Relaxed structures: Ca3PbH2

Films of Ca3PbH2 with (110) faces were cut to different thicknesses. Each has the bulk's composition, and bare surfaces. The in-plane lattice was held at the bulk's, and all atoms relaxed.

Ca3PbH2 (Cmcm), relaxed in PBEsol (Quantum ESPRESSO):
{"group": "Cmcm", "cell": {"a": 8.759, "b": 11.237, "c": 5.245}, "sites": [["Ca", "4c", 0, 0.109, 0.75], ["Ca", "8g", 0.2037, 0.3895, 0.75], ["H", "8e", 0.1508, 0, 0], ["Pb", "4c", 0, 0.3093, 0.25]]}

The (110) surface of Ca3PbH2 (Cmcm), 6.9 Å film, relaxed in r2SCAN (VASP):
12
Lattice="5.2715 0 0 0 7.2409 0 0 0 18.6462" pbc="T T F"
Ca 3.954 5.514 6.437
Pb 3.954 1.176 7.562
Ca 1.318 2.942 7.762
H 0.042 4.849 8.029
H 2.594 4.849 8.029
Ca 1.318 6.645 8.794
Ca 3.954 4.306 9.853
H 2.677 6.102 10.617
H 5.23 6.102 10.617
Ca 3.954 0.768 10.884
Pb 1.318 2.534 11.084
Ca 1.318 5.436 12.209

The (110) surface of Ca3PbH2 (Cmcm), 6.9 Å film, relaxed in PBEsol (Quantum ESPRESSO):
12
Lattice="5.2451 0 0 0 7.1231 0 0 0 18.6462" pbc="T T F"
Ca 3.934 5.702 6.459
Ca 1.311 3.073 7.507
Pb 3.934 1.324 7.894
H 0.021 4.88 8.004
H 2.601 4.88 8.004
Ca 1.311 6.57 8.892
Ca 3.934 4.203 9.755
H 2.644 5.893 10.642
H 5.224 5.893 10.642
Pb 1.311 2.326 10.753
Ca 3.934 0.577 11.139
Ca 1.311 5.071 12.188

The (110) surface of Ca3PbH2 (Cmcm), 13.9 Å film, relaxed in r2SCAN (VASP):
24
Lattice="5.2715 0 0 0 7.2409 0 0 0 25.5786" pbc="T T F"
Ca 3.954 5.326 6.405
Pb 3.954 1.092 7.371
Ca 1.318 2.801 7.945
H 0.056 4.748 8
H 2.58 4.748 8
Ca 1.318 6.607 8.593
Ca 3.954 4.434 9.874
H 2.648 6.219 10.381
H 5.259 6.219 10.381
Ca 3.954 0.787 10.739
Pb 1.318 2.689 11.393
Ca 1.318 5.948 12.149
Ca 3.954 3.237 13.43
Pb 3.954 6.496 14.186
Ca 1.318 1.158 14.84
H 0.013 2.966 15.198
H 2.623 2.966 15.198
Ca 1.318 4.751 15.705
Ca 3.954 2.578 16.986
H 2.692 4.437 17.579
H 5.215 4.437 17.579
Ca 3.954 6.384 17.633
Pb 1.318 0.853 18.207
Ca 1.318 3.859 19.174

The (110) surface of Ca3PbH2 (Cmcm), 13.9 Å film, relaxed in PBEsol (Quantum ESPRESSO):
24
Lattice="5.2451 0 0 0 7.1231 0 0 0 25.5786" pbc="T T F"
Ca 3.934 5.225 6.484
Pb 3.934 1.093 7.464
Ca 1.311 2.779 8.007
H 0.054 4.679 8.074
H 2.569 4.679 8.074
Ca 1.311 6.501 8.657
Ca 3.934 4.354 9.906
H 2.635 6.105 10.416
H 5.233 6.105 10.416
Ca 3.934 0.755 10.787
Pb 1.311 2.616 11.411
Ca 1.311 5.839 12.157
Ca 3.934 3.197 13.421
Pb 3.934 6.419 14.167
Ca 1.311 1.158 14.791
H 0.012 2.93 15.162
H 2.611 2.93 15.162
Ca 1.311 4.682 15.672
Ca 3.934 2.535 16.922
H 2.676 4.357 17.505
H 5.191 4.357 17.505
Ca 3.934 6.257 17.572
Pb 1.311 0.82 18.115
Ca 1.311 3.811 19.095

The (110) surface of Ca3PbH2 (Cmcm), 20.8 Å film, relaxed in r2SCAN (VASP):
36
Lattice="5.2715 0 0 0 7.2409 0 0 0 32.511" pbc="T T F"
Ca 3.954 5.287 6.35
Pb 3.954 1.063 7.301
Ca 1.318 2.781 7.899
H 0.055 4.724 7.95
H 2.581 4.724 7.95
Ca 1.318 6.582 8.526
Ca 3.954 4.435 9.837
H 2.646 6.221 10.318
H 5.261 6.221 10.318
Ca 3.954 0.787 10.659
Pb 1.318 2.693 11.354
Ca 1.318 5.977 12.09
Ca 3.954 3.149 13.376
Pb 3.954 6.488 14.113
Ca 1.318 1.1 14.886
H 0.008 2.901 15.167
H 2.628 2.901 15.167
Ca 1.318 4.714 15.532
Ca 3.954 2.706 16.979
H 2.644 4.519 17.344
H 5.263 4.519 17.344
Ca 3.954 6.32 17.625
Pb 1.318 0.932 18.398
Ca 1.318 4.271 19.135
Ca 3.954 1.442 20.421
Pb 3.954 4.727 21.157
Ca 1.318 6.632 21.852
H 0.011 1.199 22.193
H 2.625 1.199 22.193
Ca 1.318 2.984 22.674
Ca 3.954 0.838 23.985
H 2.69 2.696 24.561
H 5.217 2.696 24.561
Ca 3.954 4.639 24.612
Pb 1.318 6.356 25.21
Ca 1.318 2.133 26.161

The (110) surface of Ca3PbH2 (Cmcm), 20.8 Å film, relaxed in PBEsol (Quantum ESPRESSO):
36
Lattice="5.2451 0 0 0 7.1231 0 0 0 32.511" pbc="T T F"
Ca 3.934 5.152 6.483
Pb 3.934 1.032 7.444
Ca 1.311 2.721 8.023
H 0.053 4.621 8.079
H 2.569 4.621 8.079
Ca 1.311 6.445 8.639
Ca 3.934 4.335 9.925
H 2.633 6.088 10.408
H 5.235 6.088 10.408
Ca 3.934 0.742 10.749
Pb 1.311 2.608 11.432
Ca 1.311 5.861 12.154
Ca 3.934 3.094 13.42
Pb 3.934 6.398 14.152
Ca 1.311 1.089 14.899
H 0.011 2.86 15.182
H 2.612 2.86 15.182
Ca 1.311 4.642 15.55
Ca 3.934 2.657 16.961
H 2.633 4.439 17.329
H 5.234 4.439 17.329
Ca 3.934 6.21 17.612
Pb 1.311 0.901 18.359
Ca 1.311 4.205 19.091
Ca 3.934 1.438 20.357
Pb 3.934 4.691 21.079
Ca 1.311 6.558 21.762
H 0.01 1.211 22.103
H 2.612 1.211 22.103
Ca 1.311 2.964 22.586
Ca 3.934 0.854 23.872
H 2.676 2.678 24.432
H 5.192 2.678 24.432
Ca 3.934 4.578 24.488
Pb 1.311 6.267 25.067
Ca 1.311 2.147 26.028
